Relaxed structures: InAl2N3

A uniaxial stress strained InAl2N3 along [1-100]. Positive strain is tensile. Indices refer to the conventional cell of the ordered crystal (P3m1). The atoms and the rest of the lattice relaxed, so that the only stress is the imposed one.

InAl2N3 (P3m1), -1% uniaxial strain along [1-100], relaxed in PBEsol (VASP):
{"group": "Cm", "cell": {"a": 5.562, "b": 3.255, "c": 15.916, "beta": 90.0}, "sites": [["Al", "2a", 0.3334, 0, 0.3154], ["Al", "2a", 0.3334, 0, 0.0072], ["Al", "2a", 0.4996, 0.5, 0.8529], ["Al", "2a", 0.4997, 0.5, 0.1615], ["In", "2a", 0.3347, 0, 0.6807], ["In", "2a", 0.4992, 0.5, 0.4894], ["N", "2a", 0.3344, 0, 0.8183], ["N", "2a", 0.3344, 0, 0.1258], ["N", "2a", 0.335, 0, 0.4331], ["N", "2a", 0.4987, 0.5, 0.9717], ["N", "2a", 0.4987, 0.5, 0.2801], ["N", "2a", 0.4988, 0.5, 0.6238]]}

InAl2N3 (P3m1), -2% uniaxial strain along [1-100], relaxed in PBEsol (VASP):
{"group": "Cm", "cell": {"a": 5.506, "b": 3.266, "c": 15.946, "beta": 90.01}, "sites": [["Al", "2a", 0.3336, 0, 0.3156], ["Al", "2a", 0.3336, 0, 0.0073], ["Al", "2a", 0.4992, 0.5, 0.853], ["Al", "2a", 0.4993, 0.5, 0.1616], ["In", "2a", 0.3359, 0, 0.681], ["In", "2a", 0.4984, 0.5, 0.4896], ["N", "2a", 0.3355, 0, 0.8182], ["N", "2a", 0.3356, 0, 0.1257], ["N", "2a", 0.337, 0, 0.4329], ["N", "2a", 0.4972, 0.5, 0.9716], ["N", "2a", 0.4973, 0.5, 0.28], ["N", "2a", 0.4974, 0.5, 0.6236]]}

InAl2N3 (P3m1), -3% uniaxial strain along [1-100], relaxed in PBEsol (VASP):
{"group": "Cm", "cell": {"a": 5.45, "b": 3.279, "c": 15.972, "beta": 90.01}, "sites": [["Al", "2a", 0.3337, 0, 0.0074], ["Al", "2a", 0.3338, 0, 0.3157], ["Al", "2a", 0.4987, 0.5, 0.8531], ["Al", "2a", 0.4989, 0.5, 0.1617], ["In", "2a", 0.3373, 0, 0.6812], ["In", "2a", 0.4977, 0.5, 0.4898], ["N", "2a", 0.3367, 0, 0.818], ["N", "2a", 0.3369, 0, 0.1256], ["N", "2a", 0.3391, 0, 0.4328], ["N", "2a", 0.4956, 0.5, 0.9714], ["N", "2a", 0.4958, 0.5, 0.2798], ["N", "2a", 0.4959, 0.5, 0.6235]]}

InAl2N3 (P3m1), -3% uniaxial strain along [1-100], other dimensions held, relaxed in PBEsol (VASP):
{"group": "Cm", "cell": {"a": 5.45, "b": 3.244, "c": 15.885, "beta": 90.0}, "sites": [["Al", "2a", 0.3336, 0, 0.3154], ["Al", "2a", 0.3337, 0, 0.0074], ["Al", "2a", 0.4989, 0.5, 0.8532], ["Al", "2a", 0.499, 0.5, 0.1615], ["In", "2a", 0.3365, 0, 0.6816], ["In", "2a", 0.4983, 0.5, 0.49], ["N", "2a", 0.3359, 0, 0.8182], ["N", "2a", 0.336, 0, 0.1256], ["N", "2a", 0.3376, 0, 0.4325], ["N", "2a", 0.4967, 0.5, 0.9715], ["N", "2a", 0.4967, 0.5, 0.2797], ["N", "2a", 0.4972, 0.5, 0.6234]]}
